Computed properties of ZrNbCN (P4mm)

ZrNbCN was modelled from ZrNbN2 (P4/mmm; itself made from NbN by substitution) by making a 2 + 2 superlattice of N and C (001) planes.

The DFT code relaxed the cell in PBE, with the DFT code's soft PAW datasets, plane waves to 420 eV, Gaussian smearing of 0.1 eV. A copy was also relaxed with the machine-learned potential PET-OMAD-S.

Computing times, on virtual CPUs of a shared Intel Xeon (Granite Rapids) server
Method | k-points | One run
PBE | 12×12×4 | 1.9 min on 1 CPU
PET-OMAD-S | n/a | under 1 s on 1 CPU
One run is the wall time to compute the 8-atom cell from scratch, at fixed geometry with those k-points, plus any analysis of its bands, orbitals and charges, which differs between methods.

The density of states is a broadened average over interpolated bands, and can be 20% or more from the value at the Fermi level itself. The formation energy's elemental references include diamond-cubic C.

data_ZrNbCN
_symmetry_space_group_name_H-M 'P4mm'
_symmetry_Int_Tables_number 99
_cell_length_a 3.219
_cell_length_b 3.219
_cell_length_c 9.108
_cell_angle_alpha 90
_cell_angle_beta 90
_cell_angle_gamma 90
loop_
_atom_site_label
_atom_site_fract_x
_atom_site_fract_y
_atom_site_fract_z
C1 0 0 0.9998
N1 0 0 0.5018
C2 0.5 0.5 0.2504
N2 0.5 0.5 0.7493
Zr1 0.5 0.5 0.9982
Zr2 0.5 0.5 0.4998
Nb1 0 0 0.2422
Nb2 0 0 0.7584

At 0 K, PBE finds no imaginary vibration at the zone centre, though PET-OMAD-S finds it unstable, with imaginary vibration in a supercell of 32 atoms (down to 52i cm⁻¹).

Property | Method and value
Formation energy (eV/atom) | PBE gives −1.064, PET-OMAD-S gives −1.212
Volume per atom (Å³) | PBE gives 11.80, PET-OMAD-S gives 11.50
Bulk modulus (GPa) | PBE gives 258, PET-OMAD-S gives 248
Density of states within 0.4 eV of E_F (states/eV per atom) | PBE gives 0.39
Shear modulus (GPa) | PBE gives 159, PET-OMAD-S gives 145

It has no band gap in PBE, and the states at the Fermi level are mainly Nb d and Zr d.